Relaxed structures: CaTiF5

In CaTiF5, every F atom was replaced by H, Cl or Br. Each began in the structure of CaTiF5, and the atoms and the lattice relaxed within its symmetry.

CaTiF5 (C2/c), spin-polarized, relaxed in r2SCAN (our DFT code):
{"group": "C2/c", "cell": {"a": 9.078, "b": 6.605, "c": 7.662, "beta": 114.85}, "sites": [["Ca", "4e", 0, 0.4578, 0.25], ["F", "4e", 0, 0.0964, 0.25], ["F", "8f", 0.0114, 0.3011, 0.9691], ["F", "8f", 0.2289, 0.0207, 0.6189], ["Ti", "4a", 0, 0, 0]]}

CaTiF5 (C2/c), spin-polarized, relaxed in PBEsol (our DFT code):
{"group": "C2/c", "cell": {"a": 9.049, "b": 6.585, "c": 7.642, "beta": 114.77}, "sites": [["Ca", "4e", 0, 0.4586, 0.25], ["F", "4e", 0, 0.0967, 0.25], ["F", "8f", 0.0105, 0.3013, 0.9694], ["F", "8f", 0.2289, 0.0193, 0.6184], ["Ti", "4a", 0, 0, 0]]}

CaTiF5 (C2/c), spin-polarized, relaxed in N12 (VASP):
{"group": "C2/c", "cell": {"a": 9.021, "b": 6.553, "c": 7.634, "beta": 114.88}, "sites": [["Ca", "4e", 0, 0.4585, 0.25], ["F", "4e", 0, 0.093, 0.25], ["F", "8f", 0.0101, 0.3006, 0.9681], ["F", "8f", 0.2292, 0.0198, 0.618], ["Ti", "4a", 0, 0, 0]]}

CaTiF5 (C2/c), spin-polarized, relaxed in r2SCAN+D3(BJ) (our DFT code):
{"group": "C2/c", "cell": {"a": 9.054, "b": 6.586, "c": 7.64, "beta": 114.85}, "sites": [["Ca", "4e", 0, 0.4575, 0.25], ["F", "4e", 0, 0.0968, 0.25], ["F", "8f", 0.0126, 0.3013, 0.9694], ["F", "8f", 0.2291, 0.022, 0.6195], ["Ti", "4a", 0, 0, 0]]}

CaTiF5 (C2/c), spin-polarized, relaxed in HISS (our DFT code):
{"group": "C2/c", "cell": {"a": 9.094, "b": 6.613, "c": 7.698, "beta": 114.99}, "sites": [["Ca", "4e", 0, 0.4587, 0.25], ["F", "4e", 0, 0.0915, 0.25], ["F", "8f", 0.0098, 0.2996, 0.9688], ["F", "8f", 0.2291, 0.0189, 0.6178], ["Ti", "4a", 0, 0, 0]]}

CaTiH5 (Imma), spin-polarized, unstable to distortion according to a learned potential, relaxed in PBEsol (our DFT code):
{"group": "Imma", "cell": {"a": 6.453, "b": 6.893, "c": 6.773}, "sites": [["Ca", "4e", 0, 0.25, 0.2838], ["H", "4e", 0, 0.25, 0.6263], ["H", "8g", 0.25, 0.015, 0.25], ["H", "8i", 0.2035, 0.25, 0.0155], ["Ti", "4d", 0.25, 0.25, 0.75]]}

CaTiH5 (Imma), spin-polarized, unstable to distortion according to a learned potential, relaxed in r2SCAN+D3(BJ) (our DFT code):
{"group": "Imma", "cell": {"a": 6.523, "b": 6.962, "c": 6.785}, "sites": [["Ca", "4e", 0, 0.25, 0.2176], ["H", "4e", 0, 0.25, 0.8702], ["H", "8g", 0.25, 0.0129, 0.25], ["H", "8i", 0.2023, 0.25, 0.4856], ["Ti", "4d", 0.25, 0.25, 0.75]]}

CaTiH5 (Imma), spin-polarized, unstable to distortion according to a learned potential, relaxed in HISS (our DFT code):
{"group": "Imma", "cell": {"a": 6.714, "b": 7.102, "c": 6.783}, "sites": [["Ca", "4e", 0, 0.25, 0.221], ["H", "4e", 0, 0.25, 0.8611], ["H", "8g", 0.25, 0.0097, 0.25], ["H", "8i", 0.2038, 0.25, 0.4842], ["Ti", "4d", 0.25, 0.25, 0.75]]}

CaTiH5 (Imma), spin-polarized, unstable to distortion according to a learned potential, relaxed in HSE06 (our DFT code):
{"group": "Imma", "cell": {"a": 6.671, "b": 7.079, "c": 6.811}, "sites": [["Ca", "4e", 0, 0.25, 0.2196], ["H", "4e", 0, 0.25, 0.864], ["H", "8g", 0.25, 0.0108, 0.25], ["H", "8i", 0.2042, 0.25, 0.4846], ["Ti", "4d", 0.25, 0.25, 0.75]]}

CaTiCl5 (C2/c), spin-polarized, relaxed in r2SCAN (our DFT code):
{"group": "C2/c", "cell": {"a": 11.117, "b": 7.943, "c": 9.358, "beta": 114.75}, "sites": [["Ca", "4e", 0, 0.4492, 0.25], ["Cl", "4e", 0, 0.0922, 0.25], ["Cl", "8f", 0.0336, 0.3019, 0.9736], ["Cl", "8f", 0.23, 0.0454, 0.6267], ["Ti", "4a", 0, 0, 0]]}

CaTiCl5 (C2/c), spin-polarized, relaxed in PBEsol (our DFT code):
{"group": "C2/c", "cell": {"a": 11.038, "b": 7.854, "c": 9.26, "beta": 114.87}, "sites": [["Ca", "4e", 0, 0.4461, 0.75], ["Cl", "4e", 0, 0.0875, 0.75], ["Cl", "8f", 0.0296, 0.3025, 0.4739], ["Cl", "8f", 0.2313, 0.0397, 0.1263], ["Ti", "4a", 0, 0, 0]]}

CaTiCl5 (C2/c), spin-polarized, relaxed in r2SCAN+D3(BJ) (our DFT code):
{"group": "C2/c", "cell": {"a": 10.906, "b": 7.804, "c": 9.317, "beta": 113.79}, "sites": [["Ca", "4e", 0, 0.4529, 0.25], ["Cl", "4e", 0, 0.0931, 0.25], ["Cl", "8f", 0.0525, 0.3019, 0.9801], ["Cl", "8f", 0.2282, 0.0695, 0.6271], ["Ti", "4a", 0, 0, 0]]}

CaTiCl5 (C2/c), spin-polarized, relaxed in HISS (our DFT code):
{"group": "C2/c", "cell": {"a": 11.166, "b": 7.972, "c": 9.402, "beta": 115.2}, "sites": [["Ca", "4e", 0, 0.4492, 0.75], ["Cl", "4e", 0, 0.0909, 0.75], ["Cl", "8f", 0.0244, 0.3015, 0.4715], ["Cl", "8f", 0.2307, 0.0334, 0.1252], ["Ti", "4a", 0, 0, 0]]}

CaTiCl5 (C2/c), spin-polarized, relaxed in HSE06 (our DFT code):
{"group": "C2/c", "cell": {"a": 11.192, "b": 7.998, "c": 9.412, "beta": 115.13}, "sites": [["Ca", "4e", 0, 0.449, 0.75], ["Cl", "4e", 0, 0.0914, 0.75], ["Cl", "8f", 0.0234, 0.3014, 0.471], ["Cl", "8f", 0.2303, 0.032, 0.1246], ["Ti", "4a", 0, 0, 0]]}

CaTiBr5 (C2/c), spin-polarized, unstable to distortion according to a learned potential, relaxed in PBEsol (our DFT code):
{"group": "C2/c", "cell": {"a": 11.447, "b": 8.158, "c": 9.819, "beta": 113.29}, "sites": [["Br", "4e", 0, 0.0928, 0.25], ["Br", "8f", 0.06, 0.3027, 0.9843], ["Br", "8f", 0.2282, 0.0785, 0.6262], ["Ca", "4e", 0, 0.4537, 0.25], ["Ti", "4a", 0, 0, 0]]}

CaTiBr5 (C2/c), spin-polarized, unstable to distortion according to a learned potential, relaxed in N12 (VASP):
{"group": "C2/c", "cell": {"a": 11.755, "b": 8.375, "c": 9.872, "beta": 114.99}, "sites": [["Br", "4e", 0, 0.0932, 0.75], ["Br", "8f", 0.0314, 0.3028, 0.4737], ["Br", "8f", 0.2302, 0.0412, 0.1272], ["Ca", "4e", 0, 0.4481, 0.75], ["Ti", "4a", 0, 0, 0]]}

CaTiBr5 (C2/c), spin-polarized, unstable to distortion according to a learned potential, relaxed in r2SCAN+D3(BJ) (our DFT code):
{"group": "C2/c", "cell": {"a": 11.453, "b": 8.177, "c": 9.907, "beta": 113.3}, "sites": [["Br", "4e", 0, 0.0966, 0.25], ["Br", "8f", 0.0665, 0.3018, 0.9828], ["Br", "8f", 0.2273, 0.0861, 0.6293], ["Ca", "4e", 0, 0.4574, 0.25], ["Ti", "4a", 0, 0, 0]]}

CaTiBr5 (C2/c), spin-polarized, unstable to distortion according to a learned potential, relaxed in HISS (our DFT code):
{"group": "C2/c", "cell": {"a": 11.717, "b": 8.345, "c": 9.991, "beta": 114.45}, "sites": [["Br", "4e", 0, 0.0948, 0.25], ["Br", "8f", 0.0471, 0.3018, 0.9793], ["Br", "8f", 0.2289, 0.0626, 0.6281], ["Ca", "4e", 0, 0.4535, 0.25], ["Ti", "4a", 0, 0, 0]]}

CaTiBr5 (C2/c), spin-polarized, unstable to distortion according to a learned potential, relaxed in HSE06 (our DFT code):
{"group": "C2/c", "cell": {"a": 11.81, "b": 8.414, "c": 9.99, "beta": 114.71}, "sites": [["Br", "4e", 0, 0.0945, 0.25], ["Br", "8f", 0.0395, 0.3022, 0.9767], ["Br", "8f", 0.2295, 0.0522, 0.6279], ["Ca", "4e", 0, 0.4511, 0.25], ["Ti", "4a", 0, 0, 0]]}
